Relaxed structures: CrSb2

A uniaxial stress strained CrSb2 along [100]. Positive strain is tensile. The atoms and the rest of the lattice relaxed, so that the only stress is the imposed one.

CrSb2 (Pnn2), spin-polarized, relaxed in PBEsol (VASP):
{"group": "Pnn2", "cell": {"a": 5.946, "b": 6.802, "c": 3.252}, "sites": [["Cr", "2a", 0, 0, 0.9976], ["Sb", "4c", 0.1835, 0.3614, 0.0012]]}

CrSb2 (Pnn2), -1% uniaxial strain along [100], spin-polarized, relaxed in PBEsol (VASP):
{"group": "Pnn2", "cell": {"a": 5.887, "b": 6.825, "c": 3.263}, "sites": [["Cr", "2a", 0, 0, 0.9977], ["Sb", "4c", 0.1833, 0.3606, 0.0011]]}

CrSb2 (Pnn2), +1% uniaxial strain along [100], spin-polarized, relaxed in PBEsol (VASP):
{"group": "Pnn2", "cell": {"a": 6.006, "b": 6.78, "c": 3.241}, "sites": [["Cr", "2a", 0, 0, 0.9974], ["Sb", "4c", 0.1836, 0.3623, 0.0013]]}

CrSb2 (Pnn2), +2% uniaxial strain along [100], spin-polarized, relaxed in PBEsol (VASP):
{"group": "Pnn2", "cell": {"a": 6.065, "b": 6.757, "c": 3.233}, "sites": [["Cr", "2a", 0, 0, 0.9973], ["Sb", "4c", 0.184, 0.363, 0.0014]]}

CrSb2 (Pnn2), +2% uniaxial strain along [100], other dimensions held, spin-polarized, relaxed in PBEsol (VASP):
{"group": "Pnn2", "cell": {"a": 6.065, "b": 6.802, "c": 3.252}, "sites": [["Cr", "2a", 0, 0, 0.9973], ["Sb", "4c", 0.1836, 0.363, 0.0013]]}
